Relaxed structures from a DFT study of interstitial P in Te (P3121)

They can include metastable forms and reference structures, such as a clean host or a free molecule. Learned potentials proposed many of the starting structures, and made any amorphous part.

A periodic cell (PTe117, charge +3), relaxed in r2SCAN+rVV10:
118
Lattice="11.1806 11.6192 5.9455 -11.1806 11.6192 -5.9455 -6.7084 11.6192 11.8911" pbc="T T T"
Te -9.993 11.68 -4.061
Te -5.072 8.745 -1.992
Te -7.291 12.678 -2.012
Te -5.065 16.549 -1.987
Te -9.516 16.627 -2.001
Te -0.591 22.211 -0.055
Te -5.061 6.672 -0.001
Te -0.601 6.736 -0.039
Te -7.276 10.598 -0.029
Te -2.847 10.594 -0.011
Te -9.484 14.542 -0.016
Te -5.061 14.468 0.002
Te -0.637 14.471 0.01
Te -11.786 18.34 -0.016
Te -7.327 18.345 -0.029
Te -2.798 18.341 -0.041
Te -0.845 19.238 1.808
Te -1.081 3.92 1.898
Te -5.467 11.578 1.93
Te -12.19 15.484 1.942
Te -14.441 19.345 1.939
Te -3.32 23.25 1.95
Te 3.447 3.885 1.977
Te -3.274 7.732 1.964
Te 1.17 7.759 1.963
Te -1.05 11.621 1.979
Te 3.417 11.604 1.968
Te -7.73 15.527 1.963
Te -3.251 15.488 1.971
Te 1.212 15.456 1.964
Te -10.012 19.354 1.972
Te -5.559 19.377 1.994
Te -0.586 24.696 3.6
Te -5.056 8.772 3.937
Te -0.624 8.805 3.945
Te 3.86 8.796 3.94
Te -7.321 12.597 3.935
Te 1.631 12.644 3.949
Te 6.104 12.663 3.947
Te 3.919 16.472 3.916
Te 1.737 20.232 3.933
Te -11.806 20.415 3.938
Te -2.88 4.961 3.958
Te -2.84 12.659 3.954
Te -9.553 16.52 3.96
Te -5.062 16.519 3.951
Te -0.554 16.471 3.958
Te -2.618 20.234 3.952
Te -7.332 20.412 3.965
Te -5.084 24.281 3.951
P -0.504 20.511 5.385
Te -2.83 10.572 5.932
Te 1.631 10.568 5.938
Te 6.095 10.565 5.943
Te -9.509 14.434 5.937
Te -5.091 14.435 5.926
Te -0.575 14.415 5.944
Te 3.877 14.419 5.932
Te 8.296 14.413 5.885
Te -11.808 18.298 5.949
Te -7.343 18.324 5.941
Te -14.022 22.176 5.934
Te -9.55 22.176 5.939
Te -5.071 22.215 5.95
Te -7.32 26.056 5.941
Te -2.839 26.125 5.925
Te 1.8 18.136 5.974
Te -0.7 22.89 6.016
Te -2.966 18.032 6.065
Te -5.531 11.594 7.896
Te -1.042 11.589 7.918
Te 3.424 11.6 7.916
Te -7.743 15.489 7.919
Te -3.305 15.476 7.933
Te 1.21 15.467 7.93
Te 5.651 15.468 7.914
Te -9.974 19.348 7.94
Te 3.479 19.321 7.928
Te -5.574 19.357 7.919
Te -12.228 23.22 7.908
Te -7.772 23.221 7.917
Te -9.997 27.096 7.918
Te -5.539 27.098 7.918
Te -1.239 19.271 7.977
Te -3.409 23.282 7.993
Te 1.44 23.328 8.091
Te -5.059 32.023 9.839
Te -2.849 12.643 9.89
Te 1.638 12.632 9.896
Te -7.309 12.676 9.869
Te -9.551 16.521 9.882
Te -0.608 16.507 9.919
Te 3.868 16.515 9.898
Te -5.101 16.586 9.903
Te -7.37 20.448 9.861
Te 1.646 20.356 9.884
Te -9.571 24.287 9.89
Te -5.183 24.31 9.949
Te -0.507 24.275 9.945
Te -2.813 28.11 9.873
Te -7.332 28.164 9.893
Te -2.957 20.388 9.979
Te -5.029 29.902 11.792
Te -0.608 14.425 11.906
Te -5.049 14.493 11.87
Te -2.857 18.286 11.926
Te 1.628 18.294 11.871
Te 6.124 18.304 11.866
Te 3.856 22.12 11.89
Te -5.11 22.203 11.902
Te -0.58 22.183 11.899
Te -2.827 26.023 11.851
Te -3.083 30.866 13.647
Te 3.417 19.354 13.841
Te -1.011 27.038 13.83
Te -1.052 19.346 13.86
Te 1.202 23.228 13.87
Te 1.636 20.431 15.82

A periodic cell (PTe54, charge +3), relaxed in r2SCAN+rVV10:
55
Lattice="-13.4167 0 0 -6.7084 -11.6192 0 -6.7084 3.8731 11.8911" pbc="T T T"
Te -16.237 -4.994 0.013
Te -7.289 -5.024 0.025
Te -11.761 -4.909 0.026
Te -0.82 -1.198 0.018
Te -5.075 -1.099 0.033
Te -9.616 -8.819 0.052
Te -13.907 -8.676 0.08
Te -18.462 -8.695 0.157
Te -7.823 -7.776 2.039
Te -14.472 -3.888 2.006
Te -5.456 -3.926 1.994
Te -9.974 -3.798 1.969
Te -12.406 -0.165 2.007
Te -3.276 -0.035 2
Te -12.163 -7.653 2.059
Te -16.465 -7.702 2.168
Te -7.481 0.177 2.159
Te -18.427 -6.659 3.948
Te -11.758 -2.856 3.943
Te -14.035 -6.66 3.965
Te -9.5 -6.669 3.982
Te -16.249 -2.864 3.959
Te -7.215 -2.853 3.95
Te -14.071 0.946 3.992
Te -9.485 1.01 3.964
Te -5.048 1.004 3.987
Te -11.803 -4.968 5.95
Te -20.653 -4.92 5.93
Te -14.113 -8.861 5.986
Te -22.906 -8.824 5.952
Te -18.475 -8.828 5.955
Te -16.275 -4.96 5.992
Te -14.078 -1.2 5.984
Te -18.492 -1.141 6.001
Te -9.512 -1.103 5.95
Te -20.833 -7.96 7.638
Te -12.406 -7.737 7.939
Te -9.943 -3.939 7.902
Te -12.188 -0.173 7.916
Te -7.714 -0.025 7.931
Te -16.679 -7.744 8.005
Te -14.504 -3.883 7.984
Te -18.871 -3.836 7.966
Te -16.696 -0.013 7.95
Te -22.472 -6.551 9.758
Te -11.697 -2.845 9.82
Te -18.469 -6.717 9.927
Te -14.198 -6.734 9.914
Te -20.662 -2.761 9.879
Te -16.263 -2.822 9.927
Te -13.933 0.891 9.891
Te -18.457 1.029 9.894
Te -9.53 0.959 9.87
P -24.647 -7.123 11.02
Te -15.924 3.025 11.885

A periodic cell (PTe117, atomic moments summing to 0.6 μB), relaxed in r2SCAN+rVV10:
118
Lattice="11.1806 11.6192 5.9455 -11.1806 11.6192 -5.9455 -6.7084 11.6192 11.8911" pbc="T T T"
Te -10.075 11.484 -3.969
Te -7.289 12.582 -2.083
Te -5.053 8.771 -1.951
Te -4.674 16.501 -1.882
Te -9.938 16.686 -1.731
Te -5.067 6.675 0.025
Te -0.618 6.69 0.031
Te -2.825 10.546 0.025
Te -7.263 10.585 0.023
Te -4.962 14.435 0.043
Te -0.556 14.428 0.041
Te -9.583 14.484 0.034
Te -7.275 18.347 0.003
Te -0.718 22.077 0.01
Te -2.759 18.235 0.058
Te -11.97 18.406 0.093
Te -1.095 3.836 1.986
Te -3.298 7.733 2.009
Te 1.072 7.809 2.039
Te -5.503 11.631 1.998
Te -1.05 11.615 2.011
Te 3.42 11.59 1.973
Te -12.239 15.499 1.998
Te -7.781 15.491 1.998
Te 1.222 15.465 2.02
Te -10.044 19.347 2.007
Te -5.486 19.315 1.988
Te 3.436 19.336 2.042
Te -3.298 23.183 1.993
Te -3.23 15.466 2.06
Te -14.507 19.384 2.051
Te -1.013 19.356 2.063
Te 3.445 4.812 2.476
Te -2.88 4.92 3.964
Te -5.081 8.787 3.99
Te 3.893 8.796 3.963
Te -0.706 8.863 4.003
Te -7.312 12.648 3.975
Te 1.65 12.635 3.972
Te 6.088 12.607 3.963
Te -2.829 12.665 4.005
Te -9.548 16.515 3.993
Te -5.062 16.497 4.008
Te -0.566 16.519 3.997
Te 3.884 16.501 3.985
Te -7.296 20.348 3.964
Te -11.787 20.393 4.007
Te -2.842 20.367 3.995
Te 1.678 20.389 4.02
Te -0.609 24.243 3.966
Te -5.076 24.253 3.97
Te -2.828 26.074 5.936
Te 6.09 10.539 5.959
Te -2.853 10.6 6.007
Te 1.641 10.561 5.965
Te -9.549 14.431 5.969
Te -5.068 14.42 5.997
Te -0.582 14.432 5.982
Te 3.874 14.405 5.965
Te 8.307 14.409 5.955
Te -11.776 18.3 5.984
Te -7.287 18.287 5.976
Te -2.805 18.298 5.975
Te 1.685 18.296 5.994
Te -13.983 22.124 5.984
Te -9.504 22.173 5.964
Te -5.061 22.185 5.96
Te -0.578 22.187 5.957
Te -7.229 26.058 5.956
P -14.403 25.875 7.378
Te 3.419 11.578 7.947
Te 5.673 15.435 7.93
Te 1.221 15.46 7.942
Te -0.997 19.354 7.915
Te -12.132 23.101 7.932
Te -7.707 23.193 7.94
Te 1.229 23.217 7.92
Te -3.268 23.268 7.906
Te -5.422 27.101 7.934
Te -5.596 11.577 7.964
Te -1.028 11.604 7.969
Te -7.763 15.444 7.958
Te -3.288 15.427 7.99
Te -9.978 19.329 7.951
Te -5.492 19.312 7.956
Te 3.465 19.322 7.967
Te -9.71 27.099 7.975
Te -2.797 20.448 9.831
Te -7.486 12.531 9.888
Te -2.832 12.585 9.948
Te 1.645 12.664 9.943
Te -9.553 16.503 9.926
Te -0.542 16.533 9.931
Te 3.907 16.516 9.919
Te -7.29 20.365 9.916
Te 1.647 20.381 9.919
Te -9.485 24.232 9.928
Te -5.045 24.27 9.9
Te -0.571 24.279 9.885
Te -7.196 28.126 9.93
Te -2.833 28.145 9.937
Te -5.053 16.387 10.002
Te -5.121 32.015 9.985
Te -5.236 14.158 11.849
Te 1.672 18.323 11.914
Te 6.091 18.333 11.928
Te -2.843 18.47 11.866
Te -5.086 22.186 11.886
Te -0.628 22.196 11.859
Te 3.85 22.169 11.886
Te -2.825 26.041 11.908
Te -0.465 14.528 11.962
Te -5.067 29.915 11.954
Te -1.008 19.457 13.849
Te 3.447 19.355 13.899
Te 1.169 23.18 13.865
Te -1.046 27.072 13.891
Te 1.626 20.324 15.885

A periodic cell (PTe54, atomic moments summing to 0.6 μB), relaxed in r2SCAN+rVV10:
55
Lattice="-13.4167 0 0 -6.7084 -11.6192 0 -6.7084 3.8731 11.8911" pbc="T T T"
Te -11.797 -4.952 0.04
Te -13.964 -1.119 0.039
Te -9.556 -1.103 0.01
Te -18.514 -8.986 0.056
Te -7.799 -7.702 1.932
Te -5.557 -3.838 1.898
Te -3.342 -0.021 1.922
Te -16.732 -7.711 1.964
Te -12.214 -7.731 1.977
Te -14.468 -3.895 2.005
Te -9.993 -3.86 2.018
Te -7.673 0.037 1.994
Te -12.249 0.028 2.09
Te -18.535 -6.587 3.835
Te -16.435 -2.944 3.826
Te -14.236 1.111 3.751
Te -13.974 -6.711 3.94
Te -9.54 -6.675 3.924
Te -7.275 -2.745 3.912
Te -5.043 1.07 3.922
Te -11.748 -2.858 3.986
Te -9.377 1.076 3.967
Te -14.423 -1.023 5.758
Te -18.544 -8.762 5.872
Te -9.557 -8.787 5.939
Te -16.359 -5.001 5.89
Te -7.319 -4.872 5.909
Te -18.481 -1.036 5.946
Te -13.952 -8.804 5.962
Te -11.775 -4.989 5.957
Te -9.255 -0.979 6.032
P -12.207 0.014 6.173
Te -21.142 -7.738 7.916
Te -16.758 -7.72 7.906
Te -18.928 -3.853 7.9
Te -14.547 -3.871 7.868
Te -9.99 -3.914 7.95
Te -12.172 -7.719 7.965
Te -16.653 0.046 7.956
Te -7.421 0.094 8.021
Te -11.938 -0.126 8.594
Te -16.277 -2.856 9.846
Te -22.904 -6.731 9.888
Te -18.492 -6.706 9.869
Te -13.978 -6.729 9.888
Te -20.67 -2.841 9.88
Te -18.395 1.091 9.941
Te -11.774 -3.034 9.958
Te -14.187 1.083 9.951
Te -9.122 1.184 9.99
Te -20.731 -4.962 11.889
Te -16.311 -4.968 11.858
Te -22.892 -1.057 11.889
Te -14.149 -1.055 11.884
Te -11.869 2.753 11.857

A periodic cell (PTe54, atomic moments summing to 0.6 μB), relaxed in r2SCAN+rVV10:
55
Lattice="-13.4167 0 0 -6.7084 -11.6192 0 -6.7084 3.8731 11.8911" pbc="T T T"
Te -9.676 -8.838 0.015
Te -14.009 -1.117 0.031
Te -9.575 -1.095 0.01
Te -5.095 -1.033 0.044
Te -18.49 -8.823 0.066
Te -14.133 -4.025 1.833
Te -12.254 -7.657 1.94
Te -5.78 -4.079 1.873
Te -16.724 -7.745 2.035
Te -7.837 -7.749 1.986
Te -10.002 -3.86 2.009
Te -12.229 0.001 2.021
Te -7.784 0.023 1.974
Te -3.382 0.399 1.952
Te -16.465 -2.857 3.056
Te -11.894 -10.259 3.865
Te -9.567 -6.677 3.931
Te -13.993 -6.589 3.921
Te -7.335 -2.895 3.908
Te -18.505 -6.769 3.987
Te -11.748 -2.791 3.971
Te -13.971 0.971 3.993
Te -9.509 1.057 3.954
P -16.153 -2.672 5.418
Te -5.217 -0.835 5.888
Te -18.497 -8.906 6.001
Te -9.598 -8.775 5.955
Te -14.03 -8.728 5.951
Te -7.382 -4.992 5.955
Te -11.78 -4.899 6
Te -9.486 -1.043 5.954
Te -13.934 -1.133 6.09
Te -16.013 -5.043 6.171
Te -21.19 -7.747 7.933
Te -18.926 -3.954 7.879
Te -7.598 -0.006 7.88
Te -16.77 0.074 7.909
Te -16.686 -7.895 7.989
Te -12.235 -7.709 7.963
Te -9.95 -3.834 7.96
Te -12.061 0.054 8.078
Te -14.277 -3.854 8.165
Te -16.334 -2.863 9.824
Te -20.656 -2.849 9.826
Te -18.484 -6.79 9.885
Te -22.939 -6.705 9.898
Te -11.7 -2.786 9.94
Te -13.982 1.011 9.904
Te -9.369 1.001 9.913
Te -18.481 1.088 9.872
Te -13.985 -6.732 9.959
Te -14.289 -1.213 11.81
Te -22.795 -1.119 11.835
Te -20.756 -4.939 11.854
Te -18.499 -1.125 11.883

A periodic cell (PTe54, charge +2, atomic moments summing to 0.6 μB), relaxed in r2SCAN+rVV10:
55
Lattice="-13.4167 0 0 -6.7084 -11.6192 0 -6.7084 3.8731 11.8911" pbc="T T T"
Te -13.958 -8.74 0.002
Te -11.792 -5.012 0.035
Te -16.26 -5.012 0.061
Te -9.425 -0.825 0.104
Te -12.749 0.398 1.848
Te -12.172 -7.695 2.008
Te -7.767 -7.696 1.992
Te -16.681 -7.638 1.974
Te -9.917 -4.074 2.005
Te -14.486 -3.851 1.996
Te -5.511 -3.835 1.967
Te -3.338 0.043 2
Te -7.402 0.15 1.971
P -10.698 -0.809 2.477
Te -18.463 -6.585 3.912
Te -9.531 -6.643 3.939
Te -16.25 -2.793 3.947
Te -7.237 -2.798 3.936
Te -9.403 1.001 3.92
Te -13.937 -6.66 3.968
Te -11.614 -2.943 4.002
Te -5.067 1.094 3.983
Te -14.322 1.266 4.232
Te -18.464 -8.705 5.932
Te -20.692 -4.911 5.938
Te -14.095 -1.018 5.941
Te -22.921 -8.761 6.024
Te -13.985 -8.805 5.992
Te -11.791 -5.092 6.045
Te -16.242 -4.92 5.956
Te -18.499 -1.087 6.006
Te -9.505 -1.213 6.105
Te -21.03 -7.651 7.941
Te -16.693 -7.676 7.915
Te -14.458 -3.854 7.933
Te -18.873 -3.83 7.933
Te -9.921 -3.83 7.911
Te -7.65 -0.001 7.934
Te -12.312 0.105 7.905
Te -12.202 -7.815 8.017
Te -16.679 -0.012 7.981
Te -22.872 -6.524 9.79
Te -11.725 -2.708 9.849
Te -14.041 -6.797 9.901
Te -18.472 -6.599 9.86
Te -20.644 -2.769 9.882
Te -16.223 -2.797 9.878
Te -18.425 1.013 9.948
Te -9.51 1.036 9.878
Te -14.023 1.095 9.894
Te -7.6 2.555 11.692
Te -11.756 -4.78 11.829
Te -16.245 -4.928 11.89
Te -14.015 -1.067 11.883
Te -11.813 2.852 11.887

A periodic cell (PTe54, charge +2, atomic moments summing to 0.6 μB), relaxed in r2SCAN+rVV10:
55
Lattice="-13.4167 0 0 -6.7084 -11.6192 0 -6.7084 3.8731 11.8911" pbc="T T T"
Te -11.795 -4.934 0.004
Te -9.566 -1.165 0.029
Te -7.305 -4.926 0.073
Te -16.638 -7.78 1.899
Te -7.664 -7.802 1.909
Te -12.228 -7.737 1.886
Te -5.394 -3.792 1.91
Te -10.03 -3.869 2.013
Te -14.392 -3.827 1.95
Te -12.195 0.032 1.97
Te -7.717 0.015 1.976
Te -3.189 0.034 1.961
Te -9.625 -6.98 3.807
Te -18.304 -6.686 3.897
Te -13.932 -6.689 3.887
Te -16.143 -2.78 3.9
Te -11.796 -2.762 3.931
Te -7.092 -2.693 3.905
Te -13.937 1.061 3.934
Te -9.486 1.072 3.916
Te -4.975 1.094 3.915
P -19.71 -4.567 5.577
Te -13.999 -8.804 5.903
Te -18.413 -8.747 5.949
Te -16.099 -4.884 5.931
Te -11.953 -4.864 5.949
Te -18.45 -1.022 5.92
Te -9.541 -1.013 5.934
Te -23.042 -9.16 6.007
Te -13.964 -1.034 5.954
Te -8.497 -5.447 6.099
Te -16.596 -7.7 7.916
Te -12.235 -7.725 7.898
Te -18.779 -3.77 7.869
Te -12.177 0.072 7.919
Te -7.732 0.053 7.909
Te -21.171 -8.013 8.04
Te -14.41 -3.774 7.968
Te -10.219 -3.688 7.996
Te -16.668 0.012 7.967
Te -20.687 -2.824 9.783
Te -22.931 -6.813 9.943
Te -18.371 -6.66 9.852
Te -13.964 -6.659 9.856
Te -16.214 -2.776 9.902
Te -18.466 1.087 9.898
Te -13.962 1.114 9.874
Te -9.477 1.085 9.871
Te -11.889 -2.649 10.024
Te -20.727 -4.967 11.767
Te -16.213 -4.985 11.862
Te -11.805 -4.915 11.887
Te -22.904 -1.055 11.859
Te -20.699 2.823 11.878
Te -11.72 2.858 11.88

A periodic cell (PTe54, charge +3), relaxed in HSE06:
55
Lattice="-13.4167 0 0 -6.7084 -11.6192 0 -6.7084 3.8731 11.8911" pbc="T T T"
Te -9.501 -8.781 0.018
Te -5.335 -8.759 0.005
Te -16.262 -4.912 0.022
Te -7.304 -4.937 0.037
Te -5.006 -1.077 0.03
Te -11.758 -4.881 0.05
P -15.486 -9.651 0.334
Te -8.032 0.076 1.9
Te -16.978 -7.779 2.002
Te -7.799 -7.74 1.999
Te -14.522 -3.854 2.001
Te -5.529 -3.909 2
Te -10.035 -3.798 2.021
Te -12.374 -0.001 1.981
Te -3.252 -0.013 2.001
Te -11.94 -7.52 2.297
Te -18.572 -6.69 4.029
Te -13.961 -6.656 3.991
Te -9.556 -6.748 3.988
Te -16.239 -2.862 3.958
Te -7.222 -2.895 3.957
Te -11.805 -2.783 3.97
Te -14.043 1.002 3.959
Te -4.959 1.01 3.958
Te -9.707 1.057 4.044
Te -13.977 -8.747 5.916
Te -9.632 -1.083 5.931
Te -22.949 -8.852 6.014
Te -18.551 -8.828 5.977
Te -20.705 -4.873 5.989
Te -16.266 -4.922 5.959
Te -11.816 -4.855 5.978
Te -14.051 -1.063 5.966
Te -18.419 -0.996 5.963
Te -16.678 -7.868 7.87
Te -21.139 -7.82 7.923
Te -12.32 -7.709 7.921
Te -14.522 -3.869 7.932
Te -18.929 -3.791 7.901
Te -7.836 -0.061 7.949
Te -16.64 0.014 7.934
Te -12.283 -0.029 7.939
Te -10.114 -3.834 7.966
Te -20.702 -2.586 9.704
Te -23.008 -6.961 9.931
Te -18.318 -6.864 9.864
Te -14.055 -6.737 9.877
Te -16.223 -2.861 9.892
Te -11.85 -2.815 9.899
Te -18.415 1.028 9.903
Te -13.963 0.967 9.922
Te -9.564 0.987 9.926
Te -20.037 -4.716 11.731
Te -16.532 2.475 11.838
Te -7.36 2.811 11.887

A periodic cell (PTe54, charge +2, net moment 1 μB), relaxed in HSE06:
55
Lattice="-13.4167 0 0 -6.7084 -11.6192 0 -6.7084 3.8731 11.8911" pbc="T T T"
Te -9.475 -8.754 0.03
Te -5.283 -8.798 0.017
Te -16.271 -4.938 0.043
Te -7.327 -4.924 0.027
Te -5.023 -1.078 0.009
Te -11.739 -4.855 0.053
P -15.388 -9.496 0.504
Te -8.034 0.141 1.916
Te -16.926 -7.832 2.048
Te -7.762 -7.719 2.017
Te -14.525 -3.876 2.014
Te -5.556 -3.918 2.011
Te -10.017 -3.789 2.022
Te -12.348 -0.021 1.984
Te -3.28 -0.015 1.986
Te -11.923 -7.5 2.269
Te -14.035 0.991 3.95
Te -5 1.017 3.928
Te -13.95 -6.699 3.986
Te -9.512 -6.722 4.006
Te -16.256 -2.894 3.964
Te -7.253 -2.883 3.964
Te -11.791 -2.817 3.968
Te -18.581 -6.663 4.066
Te -9.732 1.071 4.064
Te -22.995 -8.878 5.947
Te -13.981 -8.784 5.917
Te -9.622 -1.073 5.943
Te -5.041 -0.994 5.938
Te -18.522 -8.827 5.958
Te -16.291 -4.954 5.962
Te -11.807 -4.871 5.989
Te -7.351 -4.853 6.006
Te -14.056 -1.065 5.963
Te -16.659 -7.885 7.873
Te -21.24 -7.834 7.881
Te -12.269 -7.748 7.918
Te -14.536 -3.882 7.934
Te -18.96 -3.787 7.896
Te -16.695 0.014 7.92
Te -12.29 -0.046 7.938
Te -10.105 -3.839 7.978
Te -7.827 -0.069 7.97
Te -20.694 -2.608 9.746
Te -23.038 -6.928 9.813
Te -18.328 -6.882 9.834
Te -14.018 -6.765 9.869
Te -16.235 -2.853 9.886
Te -11.845 -2.849 9.922
Te -18.471 1.013 9.879
Te -13.992 0.971 9.898
Te -9.573 0.961 9.95
Te -16.496 2.614 11.729
Te -19.924 -4.688 11.765
Te -7.343 2.803 11.889

A periodic cell (PTe54, charge +1), relaxed in HSE06:
55
Lattice="-13.4167 0 0 -6.7084 -11.6192 0 -6.7084 3.8731 11.8911" pbc="T T T"
Te -11.748 -4.956 0.007
Te -14.179 -8.696 0.11
P -16.436 -8.943 1.322
Te -7.799 -7.803 1.909
Te -14.429 -3.736 1.948
Te -12.291 -0.099 1.944
Te -3.333 -0.023 1.94
Te -10.006 -3.927 1.979
Te -5.629 -3.864 1.956
Te -7.71 -0.225 1.963
Te -12.112 -7.705 2.181
Te -16.543 -6.763 2.413
Te -9.481 -6.816 3.896
Te -7.333 -2.884 3.926
Te -16.198 -2.807 3.894
Te -9.448 0.837 3.872
Te -5.044 0.929 3.929
Te -13.977 0.957 3.904
Te -11.714 -2.962 3.962
Te -18.775 -6.585 4.054
Te -13.639 -6.699 4.158
Te -22.972 -8.886 5.928
Te -18.479 -8.71 5.903
Te -16.267 -4.837 5.923
Te -18.473 -1.106 5.932
Te -13.996 -1.054 5.926
Te -9.507 -1.109 5.948
Te -13.95 -8.817 6.016
Te -11.656 -5.007 5.995
Te -7.403 -4.949 5.955
Te -21.186 -7.859 7.867
Te -16.804 -7.64 7.879
Te -19.073 -3.896 7.946
Te -14.515 -3.874 7.893
Te -7.732 -0.059 7.904
Te -16.732 -0.033 7.905
Te -12.239 -0.029 7.895
Te -12.258 -7.779 8.003
Te -9.93 -3.908 7.965
Te -22.902 -6.867 9.839
Te -14.103 -6.746 9.838
Te -16.236 -2.872 9.844
Te -20.784 -2.767 9.837
Te -13.972 0.972 9.836
Te -9.483 1.07 9.776
Te -18.536 -6.756 9.876
Te -11.683 -3 9.911
Te -18.443 0.946 9.879
Te -25.133 -5.202 11.71
Te -16.279 -4.933 11.844
Te -11.766 2.785 11.848
Te -7.364 2.823 11.844
Te -14.026 -1.059 11.856
Te -9.522 -0.847 11.854
Te -16.213 2.71 11.879

A periodic cell (PTe54, net moment 1 μB), relaxed in HSE06:
55
Lattice="-13.4167 0 0 -6.7084 -11.6192 0 -6.7084 3.8731 11.8911" pbc="T T T"
Te -13.888 -8.688 0.051
P -16.66 -9.075 1.426
Te -7.759 -7.776 1.945
Te -14.472 -3.783 1.926
Te -12.359 -0.178 1.934
Te -3.328 -0.019 1.939
Te -12.008 -7.733 2.034
Te -9.996 -3.901 1.987
Te -5.629 -3.828 1.973
Te -7.729 -0.158 1.958
Te -16.618 -6.875 2.422
Te -9.564 0.867 3.819
Te -9.446 -6.761 3.928
Te -16.197 -2.837 3.9
Te -7.336 -2.827 3.945
Te -13.992 0.93 3.911
Te -5.014 0.977 3.926
Te -11.732 -2.968 3.962
Te -13.564 -6.711 4.051
Te -18.802 -6.535 4.083
Te -22.927 -8.812 5.946
Te -13.959 -8.821 5.931
Te -18.525 -8.686 5.896
Te -16.228 -4.875 5.913
Te -18.462 -1.061 5.931
Te -13.991 -1.071 5.939
Te -11.646 -5.019 6.003
Te -7.41 -4.872 5.999
Te -9.532 -1.096 5.954
Te -21.176 -7.776 7.913
Te -16.801 -7.687 7.869
Te -18.972 -3.88 7.916
Te -14.475 -3.9 7.893
Te -16.717 -0.013 7.904
Te -12.23 -0.032 7.895
Te -7.767 0.004 7.873
Te -12.304 -7.816 7.955
Te -9.964 -3.905 8.021
Te -14.153 -6.83 9.799
Te -16.196 -2.881 9.841
Te -13.957 0.989 9.835
Te -9.536 1.037 9.779
Te -22.908 -6.789 9.874
Te -18.494 -6.685 9.859
Te -20.621 -2.843 9.904
Te -18.437 0.965 9.87
Te -11.731 -3.078 9.98
Te -25.322 -5.282 11.82
Te -16.214 -4.926 11.849
Te -9.562 -0.921 11.845
Te -7.426 2.734 11.813
Te -11.787 2.849 11.848
Te -18.419 -1.067 11.89
Te -14.018 -1.023 11.868
Te -16.191 2.756 11.863

A periodic cell (PTe54, charge -1), relaxed in HSE06:
55
Lattice="-13.4167 0 0 -6.7084 -11.6192 0 -6.7084 3.8731 11.8911" pbc="T T T"
Te -18.714 -9.299 0.026
P -16.676 -9.097 1.396
Te -14.512 -3.829 1.909
Te -12.401 -0.291 1.948
Te -7.787 -0.116 1.943
Te -3.323 -0.025 1.943
Te -7.702 -7.762 1.989
Te -11.898 -7.697 2.001
Te -9.984 -3.869 1.999
Te -5.65 -3.78 2.007
Te -16.661 -6.907 2.419
Te -9.744 1.009 3.607
Te -16.2 -2.871 3.902
Te -13.997 0.868 3.925
Te -4.99 1.014 3.919
Te -13.517 -6.706 4.011
Te -9.4 -6.703 3.962
Te -11.749 -2.968 3.966
Te -7.381 -2.759 3.983
Te -18.792 -6.476 4.124
Te -13.992 -8.856 5.879
Te -18.548 -8.66 5.904
Te -16.208 -4.913 5.916
Te -9.589 -1.103 5.942
Te -18.455 -1.025 5.925
Te -22.884 -8.771 5.957
Te -11.657 -5.053 6.025
Te -7.402 -4.815 6.034
Te -13.982 -1.115 5.962
Te -7.836 0.018 7.835
Te -12.342 -7.868 7.915
Te -21.17 -7.732 7.944
Te -16.788 -7.719 7.868
Te -14.439 -3.935 7.901
Te -18.915 -3.818 7.908
Te -12.181 -0.075 7.893
Te -16.701 0.004 7.905
Te -10.01 -3.912 8.06
Te -14.165 -6.898 9.782
Te -16.15 -2.891 9.848
Te -13.932 0.989 9.827
Te -9.592 1.012 9.779
Te -22.93 -6.761 9.878
Te -18.453 -6.65 9.859
Te -20.545 -2.776 9.895
Te -18.433 0.989 9.859
Te -11.767 -3.193 10.045
Te -9.619 -0.98 11.843
Te -7.482 2.648 11.811
Te -16.14 -4.924 11.865
Te -20.378 -4.748 11.888
Te -18.382 -1.042 11.883
Te -14.003 -0.997 11.883
Te -16.206 2.769 11.853
Te -11.801 2.876 11.859

A periodic cell (PTe54, charge +3), relaxed in DD-RSH-CAM:
55
Lattice="-13.4167 0 0 -6.7084 -11.6192 0 -6.7084 3.8731 11.8911" pbc="T T T"
Te -9.496 -8.803 0.027
Te -5.334 -8.785 0.014
Te -7.315 -4.952 0.033
Te -11.778 -4.905 0.043
Te -2.87 -4.93 0.009
Te -4.999 -1.11 0.01
Te -0.666 -1.087 0
P -15.499 -9.658 0.358
Te -8.008 0.057 1.923
Te -16.948 -7.771 2.021
Te -7.764 -7.735 2.008
Te -14.495 -3.852 1.997
Te -5.516 -3.896 2.011
Te -10.014 -3.797 2.012
Te -12.343 -0.01 1.985
Te -3.236 -0.015 2.01
Te -11.943 -7.515 2.272
Te -18.582 -6.653 4.04
Te -9.56 -6.731 4
Te -13.964 -6.619 3.989
Te -7.242 -2.879 3.968
Te -16.246 -2.834 3.955
Te -11.813 -2.768 3.97
Te -14.051 1.027 3.955
Te -4.957 1.03 3.982
Te -9.719 1.061 4.05
Te -14.019 -8.772 5.901
Te -9.667 -1.116 5.925
Te -22.958 -8.889 6.014
Te -18.558 -8.852 5.975
Te -20.711 -4.916 6.008
Te -16.279 -4.939 5.956
Te -11.833 -4.885 5.989
Te -14.062 -1.084 5.967
Te -18.441 -1.038 5.958
Te -16.654 -7.865 7.876
Te -21.125 -7.815 7.919
Te -12.297 -7.728 7.904
Te -14.489 -3.864 7.928
Te -18.89 -3.782 7.909
Te -7.817 -0.05 7.937
Te -16.627 0.017 7.926
Te -12.257 -0.022 7.945
Te -10.091 -3.818 7.958
Te -20.705 -2.549 9.701
Te -23.031 -6.941 9.915
Te -18.327 -6.842 9.859
Te -14.049 -6.72 9.866
Te -16.226 -2.841 9.886
Te -11.857 -2.798 9.898
Te -18.445 1.037 9.898
Te -13.983 0.994 9.917
Te -9.572 1.011 9.921
Te -20.043 -4.707 11.722
Te -16.526 2.475 11.841
